Cubic Mn3Ir20B6 from first principles

The starting structure is that of Ti3Ni20B6 (Fm-3m), with Ti replaced by Mn, and Ni replaced by Ir.

Method
VASP relaxed the atoms and the lattice in PBE, with PBE PAW potentials (B, Mn_pv, Ir), a 520 eV cutoff, Gaussian smearing of 0.1 eV and 4×4×4 k-points along the computed cell's own vectors. The spins are collinear and spin–orbit coupling is left out, so no moment has an orbital part. An atom's moment is the part within a sphere round it, so the atoms' moments needn't add up to the cell's. In a test, such moments on V to Ni lay typically 0.2 to 0.4 μB from measured ordered moments. In a test, a search of spin orders like the one below ended with antiparallel spins for three in four known antiferromagnets, and with parallel ones for seven in eight ferromagnets.

Computing times, on virtual CPUs of a shared Intel Xeon server
Method | k-points | Work | Runs | Total CPU time
PBE (VASP) | 4×4×4 | 1 cell of 29 atoms, relaxed | 5 | 2.3 h
A total includes any relaxation, mostly from another method's geometry, and further runs for band edges, spin states, other properties or references, whose cells and meshes can differ.

The PBE formation energy is against the pure elements, each relaxed by the same method, and has no fitted corrections. In a test on known compounds, such values lay typically 0.05 eV per atom from measured enthalpies, and over 0.18 in one case of ten. It doesn't show whether the crystal is stable against other compounds.

Structure
The crystal is cubic (Fm-3m). Its 29-atom cell in extended XYZ format, in Å:
29
Lattice="0 5.7198 5.7198 5.7198 0 5.7198 5.7198 5.7198 0" pbc="T T T"
B 5.72 5.72 8.247
B 5.72 3.193 5.72
B 3.193 5.72 5.72
B 5.72 5.72 3.193
B 5.72 8.247 5.72
B 8.247 5.72 5.72
Mn 0 0 0
Mn 8.58 8.58 8.58
Mn 2.86 2.86 2.86
Ir 4.352 4.352 7.088
Ir 4.352 7.088 4.352
Ir 7.088 4.352 4.352
Ir 7.088 7.088 7.088
Ir 7.088 7.088 4.352
Ir 7.088 4.352 7.088
Ir 4.352 7.088 7.088
Ir 4.352 4.352 4.352
Ir 1.904 1.904 0
Ir 1.904 5.72 3.816
Ir 5.72 1.904 3.816
Ir 1.904 3.816 5.72
Ir 1.904 0 1.904
Ir 5.72 3.816 1.904
Ir 3.816 1.904 5.72
Ir 3.816 5.72 1.904
Ir 0 1.904 1.904
Ir 3.816 3.816 0
Ir 3.816 0 3.816
Ir 0 3.816 3.816

Spin moments in μB, in the same order of atoms:
PBE: −0.01 −0.01 −0.01 −0.01 −0.01 −0.01 2.58 3.65 3.65 0.01 0.01 0.01 0.01 0.01 0.01 0.01 0.01 −0.10 −0.10 −0.10 −0.10 −0.10 −0.10 −0.10 −0.10 −0.10 −0.10 −0.10 −0.10

Results
Property | Method and value
Net spin moment of the 29-atom cell | PBE gives 8.97 μB
Formation energy | PBE gives −0.085 eV/atom
Volume | PBE gives 12.91 Å³ per atom

In PBE the state given has parallel spins, and no gap or one of under 0.1 eV. Its spins started with sizes of 4 μB on Mn. The crystal was first relaxed from a start with parallel spins, and two other patterns of signs were then tried at that geometry. The first state is the one given. The nearest other had antiparallel spins that don't cancel, with a net moment of 7.39 μB for this cell, and lay 29 meV per atom of Mn above it. An order that wasn't tried may lie lower. The relaxation kept the symmetry of the atoms and their starting spins. Any distortions of under 0.02 Å were then averaged out.